CaFeN3 (Cmcm)

The starting structure is a calculated one from the Alexandria database (agm002223339).

How was it computed?
r2SCAN: meta-GGA DFT (VASP), gave the structure
PBEsol: plane-wave DFT (GPAW), relaxed for itself
RPA@r2SCAN: random-phase approximation (VASP), at the r2SCAN geometry

Computing times, on virtual CPUs of a shared Intel Xeon server
Method | k-points | One run
r2SCAN (VASP) | 9×9×6 | not given
r2SCAN (GPAW) | 9×9×6 | 15 min on 8 CPUs
PBEsol (GPAW) | 9×9×6 | 4.3 min on 8 CPUs
OFR2 (VASP) | 9×9×6 | not given
LAK (VASP) | 9×9×6 | not given
RPA@r2SCAN (VASP) | n/a | not given
PBEsol+DMFT (w2dynamics) | 10×6×10 | not given
One run is the wall time to compute the 10-atom cell from scratch, at fixed geometry with those k-points, plus any analysis of its bands, orbitals and charges, which differs between methods. The RPA's time for a cell covers about twenty starts of its program, on the primitive cell and several k-meshes, which count as one run. DMFT's k-points and times are for primitive cells, which can have fewer atoms, and one run covers its bands and all the iterations of its loop.

A machine-learned potential finds that this structure, once disturbed, distorts and gains at least 5 meV per atom. The properties listed below are for a state with no moment on Fe. The RPA's numerical error is about 5 meV per atom in a crystal with a clear gap and 15 in one without, or at times three times that, so it doesn't resolve smaller differences. Its formation energies count from magnetic elements whose own energies can be 0.1 to 0.2 eV per atom off. The density of states is a broadened average over interpolated bands, and can be 20% or more from the value at the Fermi level itself.

What does the calculation predict?
Property | r2SCAN | PBEsol | RPA@r2SCAN
Formation energy (eV/atom) | −0.406 | −0.462 | −0.190
Volume per atom (Å³) | 12.29 | 12.13 | n/a
Density of states at E_F (states/eV per atom) | 0.60 | 0.60 | n/a

It has no band gap in r2SCAN, and the states at the Fermi level are mainly Fe d and N p. In GPAW, r2SCAN gives a formation energy of −0.336 eV/atom. The hybrid HSE06 in the program VASP has no result, as it failed a test of convergence. Dynamical mean-field theory (PBEsol+DMFT in w2dynamics; U = 7.2 eV and J = 0.82 eV on Fe d; a static U of 6 eV on N p) describes the paramagnet at 600 K. Such results depend on U and J, and some true Mott insulators stay metals. The paramagnet is a Fermi liquid. It has a mass enhancement of 1.3 and no large unscreened d moment.

What is known of its stability?
At 0 K, the machine-learned potential PET-OMat-S finds it unstable, with imaginary vibration at the zone centre (down to 77i cm⁻¹).

Where are the atoms?
data_CaFeN3
_symmetry_space_group_name_H-M 'Cmcm'
_symmetry_Int_Tables_number 63
_cell_length_a 3.906
_cell_length_b 11.43
_cell_length_c 5.506
_cell_angle_alpha 90
_cell_angle_beta 90
_cell_angle_gamma 90
loop_
_atom_site_label
_atom_site_fract_x
_atom_site_fract_y
_atom_site_fract_z
N1 0 0 0
N2 0.1582 0.2997 0.25
Ca1 0 0.6201 0.25
Fe1 0 0.092 0.75